Relaxed structures: ScPd5Te

In ScPd5Te, one Te atom in 4 was replaced by S, Se or Br. All runs used one cell of 28 atoms, in which the atoms and the lattice relaxed.

ScPd5Te (P4/mmm), relaxed in r2SCAN (our DFT code):
{"group": "P4/mmm", "cell": {"a": 4.063, "c": 7.39}, "sites": [["Pd", "1c", 0.5, 0.5, 0], ["Pd", "4i", 0, 0.5, 0.2604], ["Sc", "1a", 0, 0, 0], ["Te", "1d", 0.5, 0.5, 0.5]]}

ScPd5Te (P4/mmm), relaxed in PBEsol (our DFT code):
{"group": "P4/mmm", "cell": {"a": 4.011, "c": 7.388}, "sites": [["Pd", "1c", 0.5, 0.5, 0], ["Pd", "4i", 0, 0.5, 0.2615], ["Sc", "1a", 0, 0, 0], ["Te", "1d", 0.5, 0.5, 0.5]]}

ScPd5Te (P4/mmm), relaxed in HSEsol (our DFT code):
{"group": "P4/mmm", "cell": {"a": 4.07, "c": 7.102}, "sites": [["Pd", "1c", 0.5, 0.5, 0], ["Pd", "4i", 0, 0.5, 0.2644], ["Sc", "1a", 0, 0, 0], ["Te", "1d", 0.5, 0.5, 0.5]]}

ScPd5Te (P4/mmm), relaxed in HSE06 (our DFT code):
{"group": "P4/mmm", "cell": {"a": 4.124, "c": 7.141}, "sites": [["Pd", "1c", 0.5, 0.5, 0], ["Pd", "4i", 0, 0.5, 0.2645], ["Sc", "1a", 0, 0, 0], ["Te", "1d", 0.5, 0.5, 0.5]]}

ScPd5Te (P4/mmm), relaxed in optB88-vdW (CP2K):
{"group": "P4/mmm", "cell": {"a": 4.065, "c": 7.702}, "sites": [["Pd", "1c", 0.5, 0.5, 0], ["Pd", "4i", 0, 0.5, 0.2523], ["Sc", "1a", 0, 0, 0], ["Te", "1d", 0.5, 0.5, 0.5]]}

S substituting for Te in ScPd5Te (P4/mmm), 1 in 4, relaxed in r2SCAN (our DFT code):
{"group": "I4/mmm", "cell": {"a": 8.113, "c": 14.491}, "sites": [["Pd", "4d", 0, 0.5, 0.25], ["Pd", "4e", 0, 0, 0.2507], ["Pd", "16n", 0, 0.2437, 0.3856], ["Pd", "16n", 0, 0.2506, 0.1189], ["S", "2b", 0, 0, 0.5], ["Sc", "8f", 0.25, 0.25, 0.25], ["Te", "2a", 0, 0, 0], ["Te", "4c", 0, 0.5, 0]]}

S substituting for Te in ScPd5Te (P4/mmm), 1 in 4, relaxed in PBEsol (our DFT code):
{"group": "I4/mmm", "cell": {"a": 8.041, "c": 14.363}, "sites": [["Pd", "4d", 0, 0.5, 0.25], ["Pd", "4e", 0, 0, 0.2511], ["Pd", "16n", 0, 0.2433, 0.3871], ["Pd", "16n", 0, 0.2505, 0.1184], ["S", "2b", 0, 0, 0.5], ["Sc", "8f", 0.25, 0.25, 0.25], ["Te", "2a", 0, 0, 0], ["Te", "4c", 0, 0.5, 0]]}

S substituting for Te in ScPd5Te (P4/mmm), 1 in 4, relaxed in HSEsol (our DFT code):
{"group": "I4/mmm", "cell": {"a": 8.109, "c": 13.968}, "sites": [["Pd", "4d", 0, 0.5, 0.25], ["Pd", "4e", 0, 0, 0.25], ["Pd", "16n", 0, 0.2425, 0.3879], ["Pd", "16n", 0, 0.2509, 0.117], ["S", "2b", 0, 0, 0.5], ["Sc", "8f", 0.25, 0.25, 0.25], ["Te", "2a", 0, 0, 0], ["Te", "4c", 0, 0.5, 0]]}

S substituting for Te in ScPd5Te (P4/mmm), 1 in 4, relaxed in HSE06 (our DFT code):
{"group": "I4/mmm", "cell": {"a": 8.217, "c": 14.049}, "sites": [["Pd", "4d", 0, 0.5, 0.25], ["Pd", "4e", 0, 0, 0.2498], ["Pd", "16n", 0, 0.2426, 0.3876], ["Pd", "16n", 0, 0.2509, 0.1168], ["S", "2b", 0, 0, 0.5], ["Sc", "8f", 0.25, 0.25, 0.25], ["Te", "2a", 0, 0, 0], ["Te", "4c", 0, 0.5, 0]]}

Se substituting for Te in ScPd5Te (P4/mmm), 1 in 4, relaxed in r2SCAN (our DFT code):
{"group": "I4/mmm", "cell": {"a": 8.111, "c": 14.641}, "sites": [["Pd", "4d", 0, 0.5, 0.25], ["Pd", "4e", 0, 0, 0.2503], ["Pd", "16n", 0, 0.2466, 0.3827], ["Pd", "16n", 0, 0.2503, 0.1192], ["Sc", "8f", 0.25, 0.25, 0.25], ["Se", "2b", 0, 0, 0.5], ["Te", "2a", 0, 0, 0], ["Te", "4c", 0, 0.5, 0]]}

Se substituting for Te in ScPd5Te (P4/mmm), 1 in 4, relaxed in PBEsol (our DFT code):
{"group": "I4/mmm", "cell": {"a": 8.028, "c": 14.554}, "sites": [["Pd", "4d", 0, 0.5, 0.25], ["Pd", "4e", 0, 0, 0.2506], ["Pd", "16n", 0, 0.2465, 0.3837], ["Pd", "16n", 0, 0.2502, 0.1186], ["Sc", "8f", 0.25, 0.25, 0.25], ["Se", "2b", 0, 0, 0.5], ["Te", "2a", 0, 0, 0], ["Te", "4c", 0, 0.5, 0]]}

Se substituting for Te in ScPd5Te (P4/mmm), 1 in 4, relaxed in HSEsol (our DFT code):
{"group": "I4/mmm", "cell": {"a": 8.115, "c": 14.087}, "sites": [["Pd", "4d", 0, 0.5, 0.25], ["Pd", "4e", 0, 0, 0.2498], ["Pd", "16n", 0, 0.2458, 0.3851], ["Pd", "16n", 0, 0.2506, 0.1172], ["Sc", "8f", 0.25, 0.25, 0.25], ["Se", "2b", 0, 0, 0.5], ["Te", "2a", 0, 0, 0], ["Te", "4c", 0, 0.5, 0]]}

Se substituting for Te in ScPd5Te (P4/mmm), 1 in 4, relaxed in HSE06 (our DFT code):
{"group": "I4/mmm", "cell": {"a": 8.22, "c": 14.171}, "sites": [["Pd", "4d", 0, 0.5, 0.25], ["Pd", "4e", 0, 0, 0.2497], ["Pd", "16n", 0, 0.2459, 0.385], ["Pd", "16n", 0, 0.2506, 0.1171], ["Sc", "8f", 0.25, 0.25, 0.25], ["Se", "2b", 0, 0, 0.5], ["Te", "2a", 0, 0, 0], ["Te", "4c", 0, 0.5, 0]]}

Br substituting for Te in ScPd5Te (P4/mmm), 1 in 4, relaxed in r2SCAN (our DFT code):
{"group": "I4/mmm", "cell": {"a": 8.087, "c": 14.946}, "sites": [["Br", "2b", 0, 0, 0.5], ["Pd", "4d", 0, 0.5, 0.25], ["Pd", "4e", 0, 0, 0.2474], ["Pd", "16n", 0, 0.2494, 0.3756], ["Pd", "16n", 0, 0.2504, 0.1182], ["Sc", "8f", 0.25, 0.25, 0.25], ["Te", "2a", 0, 0, 0], ["Te", "4c", 0, 0.5, 0]]}

Br substituting for Te in ScPd5Te (P4/mmm), 1 in 4, relaxed in PBEsol (our DFT code):
{"group": "I4/mmm", "cell": {"a": 8.008, "c": 14.806}, "sites": [["Br", "2b", 0, 0, 0.5], ["Pd", "4d", 0, 0.5, 0.25], ["Pd", "4e", 0, 0, 0.2482], ["Pd", "16n", 0, 0.2491, 0.3774], ["Pd", "16n", 0, 0.2503, 0.1178], ["Sc", "8f", 0.25, 0.25, 0.25], ["Te", "2a", 0, 0, 0], ["Te", "4c", 0, 0.5, 0]]}

Br substituting for Te in ScPd5Te (P4/mmm), 1 in 4, relaxed in HSEsol (our DFT code):
{"group": "I4/mmm", "cell": {"a": 8.05, "c": 14.501}, "sites": [["Br", "2b", 0, 0, 0.5], ["Pd", "4d", 0, 0.5, 0.25], ["Pd", "4e", 0, 0, 0.2475], ["Pd", "16n", 0, 0.2493, 0.3784], ["Pd", "16n", 0, 0.2504, 0.1161], ["Sc", "8f", 0.25, 0.25, 0.25], ["Te", "2a", 0, 0, 0], ["Te", "4c", 0, 0.5, 0]]}

Br substituting for Te in ScPd5Te (P4/mmm), 1 in 4, relaxed in HSE06 (our DFT code):
{"group": "I4/mmm", "cell": {"a": 8.15, "c": 14.633}, "sites": [["Br", "2b", 0, 0, 0.5], ["Pd", "4d", 0, 0.5, 0.25], ["Pd", "4e", 0, 0, 0.247], ["Pd", "16n", 0, 0.2496, 0.3775], ["Pd", "16n", 0, 0.2505, 0.1159], ["Sc", "8f", 0.25, 0.25, 0.25], ["Te", "2a", 0, 0, 0], ["Te", "4c", 0, 0.5, 0]]}

Br substituting for Te in ScPd5Te (P4/mmm), 1 in 4, relaxed in optB88-vdW (CP2K):
{"group": "I4/mmm", "cell": {"a": 8.117, "c": 15.459}, "sites": [["Br", "2b", 0, 0, 0.5], ["Pd", "4d", 0, 0.5, 0.25], ["Pd", "4e", 0, 0, 0.2478], ["Pd", "16n", 0, 0.2487, 0.3728], ["Pd", "16n", 0, 0.2506, 0.1224], ["Sc", "8f", 0.25, 0.25, 0.25], ["Te", "2a", 0, 0, 0], ["Te", "4c", 0, 0.5, 0]]}
